Hexagonal Ho2Fe12P7 from first principles

The starting structure is Materials Project mp-1191181.

Method
VASP relaxed the atoms and the lattice in PBE, with PBE PAW potentials (P, Fe_pv, Ho_3), a 520 eV cutoff, Gaussian smearing of 0.1 eV and 4×4×7 k-points along the computed cell's own vectors. The spins are collinear and spin–orbit coupling is left out, so no moment has an orbital part. An atom's moment is the part within a sphere round it, so the atoms' moments needn't add up to the cell's. In a test, such moments on V to Ni lay typically 0.2 to 0.4 μB from measured ordered moments. In a test, a search of spin orders like the one below ended with antiparallel spins for three in four known antiferromagnets, and with parallel ones for seven in eight ferromagnets.

Computing times, on virtual CPUs of a shared server
Method | k-points | Work | Runs | Total CPU time
PBE (VASP) | 4×4×7 | 1 cell of 21 atoms, relaxed | 8 | 33 h
A total includes any relaxation, mostly from another method's geometry, and further runs for band edges, spin states, other properties or references, whose cells and meshes can differ.

The 4f electrons of Ho are frozen in the core, as in Ho³⁺, so no computed moment includes theirs. By Hund's rules the free ion has 10 μB, from spin and orbit together, and a crystal's field can lower that. The PBE formation energy is against the pure elements, each relaxed by the same method, and has no fitted corrections. In a test on known compounds, such values lay typically 0.05 eV per atom from measured enthalpies, and over 0.18 in one case of ten. It doesn't show whether the crystal is stable against other compounds.

Structure
The crystal is hexagonal (P-6). Its 21-atom cell in POSCAR format:
Ho2Fe12P7
1.0
8.9419 0 0
-4.471 7.744 0
0 0 3.6359
P Fe Ho
7 12 2
Direct
0.6308 0.0779 0
0.9221 0.5529 0
0.4471 0.3692 0
0.735 0.7791 0.5
0.2209 0.9559 0.5
0.0441 0.265 0.5
0.3333 0.6667 0
0.389 0.093 0
0.907 0.296 0
0.704 0.611 0
0.6082 0.8223 0
0.1777 0.7859 0
0.2141 0.3918 0
0.7657 0.0508 0.5
0.9492 0.715 0.5
0.285 0.2343 0.5
0.4289 0.8815 0.5
0.1185 0.5474 0.5
0.4526 0.5711 0.5
0 0 0
0.6667 0.3333 0.5

Spin moments in μB, without the 4f electrons of Ho, in the same order of atoms:
PBE: −0.01 −0.01 −0.01 −0.01 −0.01 −0.01 0.00 0.50 0.50 0.50 0.48 0.48 0.48 0.62 0.62 0.62 −1.36 −1.36 −1.36 −0.01 −0.02

Results
Property | Method and value
Net spin moment of the 21-atom cell, without the 4f electrons of Ho | PBE gives 0.77 μB
Formation energy | PBE gives −0.736 eV/atom
Volume | PBE gives 11.99 Å³ per atom

In PBE the state given has antiparallel spins that don't cancel, and no gap or one of under 0.1 eV. Its spins started with sizes of 3 μB on Fe. The crystal was first relaxed from a start with parallel spins, and two other patterns of signs were then tried at that geometry. The lower lay 5 meV per atom of Fe below the first state, so it was relaxed in its turn and is the one given. The first had no atom with a moment of 0.1 μB or more, with a net moment of 0.01 μB for this cell. So small a difference leaves the true order open. The relaxation kept the symmetry of the atoms and their starting spins. Any distortions of under 0.02 Å were then averaged out.